Cubic Ba2ScSnO6 from first principles

The starting structure is a calculated one from the Alexandria database (agm004934381).

Method
Our DFT code relaxed the cell in r2SCAN, with our DFT code's soft PAW datasets, plane waves to 500 eV, Gaussian smearing of 0.1 eV. That geometry also served for the hybrid HSE06 (our DFT code) and the hybrid HISS (our DFT code). A copy was also relaxed with the machine-learned potential SevenNet-l3i5.

Computing times, on virtual CPUs of a shared AMD EPYC server
Method | k-points | One run
r2SCAN (our DFT code) | 7×7×7 | 14 s on 1 CPU
r2SCAN (VASP) | 7×7×7 | not given
r2SCAN (our DFT code, second run) | 7×7×7 | 12 s on 1 CPU
TM (VASP) | 7×7×7 | not given
HSE06 (our DFT code) | 7×7×7 | 1.9 min on 6 CPUs
HISS (our DFT code) | 7×7×7 | 3.5 min on 6 CPUs
SevenNet-l3i5 | n/a | under 1 s on 1 CPU
One run is the wall time to compute the 10-atom cell from scratch, at fixed geometry with those k-points, plus any analysis of its bands, orbitals and charges, which differs between methods.

HSE06 tends to make a metal's bands too wide and its moments too large, so a GGA is often nearer to measurement. HISS tends to make a metal's bands too wide and its moments too large, so a GGA is often nearer to measurement. HISS is a doubly range-separated hybrid on PBE, with exact exchange only at middle range. The density of states is a broadened average over interpolated bands, and can be 20% or more from the value at the Fermi level itself.

Structure
{"space_group": "Fm-3m (No. 225)", "abc_angstrom": [8.317, 8.317, 8.317], "angles": [90, 90, 90], "sites": [["O", "24e", 0, 0, 0.2521], ["Sc", "4a", 0, 0, 0], ["Sn", "4b", 0, 0, 0.5], ["Ba", "8c", 0.25, 0.25, 0.25]]}

Properties
Formation energy (eV/atom): r2SCAN gives −2.785, SevenNet-l3i5 gives −2.539
Volume per atom (Å³): r2SCAN gives 14.38, SevenNet-l3i5 gives 14.89
Bulk modulus (GPa): SevenNet-l3i5 gives 131
Density of states at E_F (states/eV per atom): r2SCAN gives 0.79, HSE06 gives 0.62, HISS gives 0.66
Shear modulus (GPa): SevenNet-l3i5 gives 67
Debye temperature from elasticity (K): SevenNet-l3i5 gives 451
Highest phonon at Γ (cm⁻¹): SevenNet-l3i5 gives 681

It has no band gap in r2SCAN, and the states at the Fermi level are mainly O p. It has none in HSE06 or HISS either.

Stability
At 0 K, LDA in our DFT code finds no imaginary vibration at the zone centre.